Relaxed structures: CoSn

In CoSn, every Sn atom was replaced by Ga or Pb. Each began in the structure of CoSn, and the atoms and the lattice relaxed within its symmetry.

CoSn (Pm-3m), spin-polarized, relaxed in WC (GPAW):
{"group": "Pm-3m", "cell": {"a": 3.11}, "sites": [["Co", "1a", 0, 0, 0], ["Sn", "1b", 0.5, 0.5, 0.5]]}

CoPb (Pm-3m), spin-polarized, unstable to distortion according to a learned potential, relaxed in PBEsol (VASP):
{"group": "Pm-3m", "cell": {"a": 3.244}, "sites": [["Co", "1a", 0, 0, 0], ["Pb", "1b", 0.5, 0.5, 0.5]]}

CoPb (Pm-3m), spin-polarized, unstable to distortion according to a learned potential, relaxed in WC (GPAW):
{"group": "Pm-3m", "cell": {"a": 3.247}, "sites": [["Co", "1a", 0, 0, 0], ["Pb", "1b", 0.5, 0.5, 0.5]]}

CoPb (Pm-3m), spin-polarized, unstable to distortion according to a learned potential, relaxed in r2SCAN (VASP):
{"group": "Pm-3m", "cell": {"a": 3.29}, "sites": [["Co", "1a", 0, 0, 0], ["Pb", "1b", 0.5, 0.5, 0.5]]}

CoPb (Pm-3m), spin-polarized, unstable to distortion according to a learned potential, relaxed in LDA (SIESTA):
{"group": "Pm-3m", "cell": {"a": 3.211}, "sites": [["Co", "1a", 0, 0, 0], ["Pb", "1b", 0.5, 0.5, 0.5]]}

CoPb (Pm-3m), held on the lattice of CoSn, spin-polarized, relaxed in PBEsol (VASP):
{"group": "Pm-3m", "cell": {"a": 3.103}, "sites": [["Co", "1a", 0, 0, 0], ["Pb", "1b", 0.5, 0.5, 0.5]]}

CoPb (Pm-3m), held on the lattice of CoSn, spin-polarized, relaxed in WC (GPAW):
{"group": "Pm-3m", "cell": {"a": 3.11}, "sites": [["Co", "1a", 0, 0, 0], ["Pb", "1b", 0.5, 0.5, 0.5]]}

CoPb (Pm-3m), held on the lattice of CoSn, spin-polarized, relaxed in r2SCAN (VASP):
{"group": "Pm-3m", "cell": {"a": 3.136}, "sites": [["Co", "1a", 0, 0, 0], ["Pb", "1b", 0.5, 0.5, 0.5]]}
